Relaxed structures: CoMoGe2

Films of CoMoGe2 with (100) faces were cut to different thicknesses. Each has the bulk's composition, and bare surfaces. The in-plane lattice was held at the bulk's, and all atoms relaxed.

The (100) surface of CoMoGe2 (P21), 4.8 Å film, relaxed in PBEsol (GPAW):
8
Lattice="4.7221 0 0 0 4.8461 0 0 0 16.8663" pbc="T T F"
Ge 4.311 4.09 6.699
Co 0.47 1.763 7.145
Ge 2.795 1.946 7.447
Mo 1.868 4.368 7.8
Mo 4.229 0.454 9.066
Ge 0.434 2.875 9.42
Co 2.831 3.058 9.722
Ge 1.95 0.732 10.168

The (100) surface of CoMoGe2 (P21), 9.6 Å film, relaxed in PBEsol (GPAW):
16
Lattice="4.7221 0 0 0 4.8461 0 0 0 21.6883" pbc="T T F"
Ge 0.074 3.534 6.169
Mo 2.4 3.649 7.009
Ge 2.95 1.206 7.542
Co 0.436 1.969 8.128
Ge 0.571 4.233 8.756
Co 2.691 3.021 9.222
Mo 3.725 0.62 10.184
Ge 1.319 1.632 10.361
Ge 3.68 3.164 11.328
Mo 1.364 4.176 11.504
Co 0.33 1.776 12.466
Ge 2.932 0.563 12.932
Co 2.797 2.827 13.56
Ge 0.589 3.59 14.147
Mo 0.039 1.147 14.68
Ge 2.435 1.262 15.519

The (100) surface of CoMoGe2 (P21), 14.5 Å film, relaxed in PBEsol (GPAW):
24
Lattice="4.7221 0 0 0 4.8461 0 0 0 26.5102" pbc="T T F"
Ge 0.641 3.814 6.366
Ge 3.558 1.655 7.333
Mo 2.989 4.055 7.347
Ge 1.102 0.548 8.416
Co 0.338 3.045 8.757
Co 2.687 2.709 9.398
Mo 3.509 0.289 9.754
Ge 1.035 1.729 10.674
Mo 1.255 4.19 11.22
Ge 3.6 3.129 11.446
Ge 2.719 0.717 12.838
Co 0.178 1.715 12.875
Co 2.54 3.057 13.635
Ge 0.358 4.054 13.673
Ge 1.239 1.643 15.064
Mo 3.616 0.581 15.291
Ge 3.396 3.043 15.836
Mo 1.148 4.483 16.756
Co 0.326 2.063 17.112
Co 2.699 1.726 17.753
Ge 3.463 4.224 18.094
Mo 0.628 0.716 19.163
Ge 1.196 3.117 19.177
Ge 3.002 0.957 20.145
